Relaxed structures: VSeTe

Biaxial strain was applied to a sheet of VSeTe in its plane. Positive strain is tensile. Only the atoms relaxed in the strained cells.

A sheet of VSeTe, -1% biaxial strain in its plane, spin-polarized, relaxed in PBE (VASP):
6
Lattice="3.4361 0 0 0 5.9411 0 0 0 16.5748" pbc="T T F"
Te 0 4.046 6.508
Se 1.718 1.091 6.686
V 0 2.004 8.287
V 1.718 5.117 8.287
Se 1.718 1.091 9.888
Te 0 4.046 10.067

A sheet of VSeTe, -0.5% biaxial strain in its plane, spin-polarized, relaxed in PBE (VASP):
6
Lattice="3.4535 0 0 0 5.9711 0 0 0 16.5748" pbc="T T F"
Te 0 4.066 6.515
Se 1.727 1.097 6.69
V 0 2.013 8.287
V 1.727 5.144 8.287
Se 1.727 1.097 9.884
Te 0 4.066 10.06

A sheet of VSeTe, +0.5% biaxial strain in its plane, spin-polarized, relaxed in PBE (VASP):
6
Lattice="3.4882 0 0 0 6.0311 0 0 0 16.5748" pbc="T T F"
Te 0 4.107 6.528
Se 1.744 1.107 6.697
V 0 2.029 8.287
V 1.744 5.2 8.287
Se 1.744 1.107 9.877
Te 0 4.107 10.047

A sheet of VSeTe, +1% biaxial strain in its plane, spin-polarized, relaxed in PBE (VASP):
6
Lattice="3.5055 0 0 0 6.0611 0 0 0 16.5748" pbc="T T F"
Te 0 4.128 6.534
Se 1.753 1.113 6.701
V 0 2.037 8.287
V 1.753 5.228 8.287
Se 1.753 1.113 9.874
Te 0 4.128 10.04
